Relaxed structures: AlIn3NSb3

One point defect at a time was put into strained AlIn3NSb3: In-on-Al antisite; Al-on-Sb antisite. The perfect cell has 32 atoms. Its lattice was held, and the atoms relaxed.

A neutral In-on-Al antisite in AlIn3NSb3 (R3m), under +1.2% of biaxial strain in the (0001) plane (on the ordered crystal's own axes), 32-atom cell, relaxed in PBEsol (doubtful: the result may have an error that comes from the set-up or the analysis):
{"group": "R3m", "cell": {"a": 17.173, "c": 10.307}, "sites": [["Al", "9b", 0.167, 0.3341, 0.1499], ["In", "3a", 0, 0, 0.7911], ["In", "9b", 0.0924, 0.1848, 0.3928], ["In", "9b", 0.146, 0.073, 0.0626], ["In", "18c", 0.0892, 0.4012, 0.3968], ["N", "3a", 0, 0, 0.0079], ["N", "9b", 0.0008, 0.5004, 0.9994], ["Sb", "9b", 0.083, 0.1661, 0.6643], ["Sb", "9b", 0.1856, 0.0928, 0.3345], ["Sb", "18c", 0.0196, 0.2583, 0.0016]]}

A neutral Al-on-Sb antisite in AlIn3NSb3 (R3m), under +1.2% of biaxial strain in the (0001) plane (on the ordered crystal's own axes), 32-atom cell, relaxed in PBEsol:
32
Lattice="0 0 -10.3067 8.5867 4.9575 3.4356 8.5867 -4.9575 -3.4356" pbc="T T T"
Sb 12.937 -0.287 -10.403
Sb 4.316 -0.203 -10.333
N 0.038 0.022 -10.1
In 8.652 -2.171 -9.755
In 15.26 1.089 -9.539
Al 4.298 -2.473 -8.932
N 4.294 -2.416 -7.029
Sb 6.22 1.432 -6.967
Sb 8.552 -2.943 -6.923
Sb 10.899 1.328 -6.922
Sb 2.495 1.44 -6.836
Sb 14.903 1.225 -6.72
In 6.227 -1.378 -6.354
In 10.889 -1.447 -6.278
In 2.446 -1.336 -6.319
In 8.574 2.756 -6.103
Al 4.392 2.536 -5.281
Sb 6.6 -1.14 -3.487
Sb 10.568 -1.118 -3.462
N 4.249 2.453 -3.403
Sb 8.512 2.379 -3.284
In 12.966 0.369 -3.013
In 4.192 0.238 -2.842
In 5.983 3.454 -2.371
Al 8.594 0.001 -2.061
N 8.641 -0.031 -0.158
Sb 10.314 3.92 -0.052
In 6.803 1.129 0.422
Al 6.662 3.846 0.35
In 10.507 1.125 0.517
In 1.93 1.115 0.692
Al 8.515 4.916 1.779
